Crystal record: Na2MgSiO4 (C2221)

Na2MgSiO4 was built from Na2CdSiO4 (C2221; itself made from LiAlO2 by substitution) by replacing Cd by Mg.

How was it computed?
The geometry is from r2SCAN (VASP, 520 eV cutoff) under symmetry constraints. Single-point runs followed with the hybrid HSE06@PBE (GPAW). Values from PBEsol (VASP) follow a separate relaxation.

Computing times, on virtual CPUs of a shared Intel Xeon server
Method | k-points | One run
r2SCAN (VASP) | 5×5×4 | not given
PBEsol (VASP) | 5×5×4 | not given
LAK (VASP) | 5×5×4 | not given
HSE06@PBE (GPAW) | 3×3×2 | 4.4 min on 4 CPUs
One run is the wall time to compute the 16-atom cell from scratch, at fixed geometry with those k-points, plus any analysis of its bands, orbitals and charges, which differs between methods.

Where are the atoms?
The crystal is orthorhombic (C2221). Its primitive cell in POSCAR format:
Na2MgSiO4
1.0
-3.824 3.7867 0
3.824 3.7867 0
0 0 -7.0355
O Na Si Mg
8 4 2 2
Direct
0.338 0.2794 0.0591
0.7695 0.1108 0.7799
0.1108 0.7695 0.7201
0.2305 0.8892 0.2799
0.8892 0.2305 0.2201
0.7206 0.662 0.9409
0.2794 0.338 0.4409
0.662 0.7206 0.5591
0.2971 0.7029 0
0.2014 0.2014 0.75
0.7029 0.2971 0.5
0.7986 0.7986 0.25
0.8116 0.8116 0.75
0.1884 0.1884 0.25
0.3081 0.6919 0.5
0.6919 0.3081 0

What does the calculation predict?
Method | Band gap (eV) | Formation energy (eV/atom) | Volume per atom (Å³) | Harmonic-mean electron mass (m_e)
r2SCAN | 4.46 | −2.710 | 12.73 | 0.457
HSE06@PBE | 5.49 | n/a | n/a | n/a
PBEsol | 3.66 | −2.518 | 12.94 | 0.441

In r2SCAN the gap is direct; the valence edge is mainly O p; the conduction edge is mainly O s and Na s.

What has been measured?
A sample of this composition has been made, with a cell that fits Pc (quoted by Baur et al., 1981).

What is known of its stability?
At 0 K, the machine-learned potential MACE-MPA-0 finds no imaginary vibration in a supercell of 64 atoms.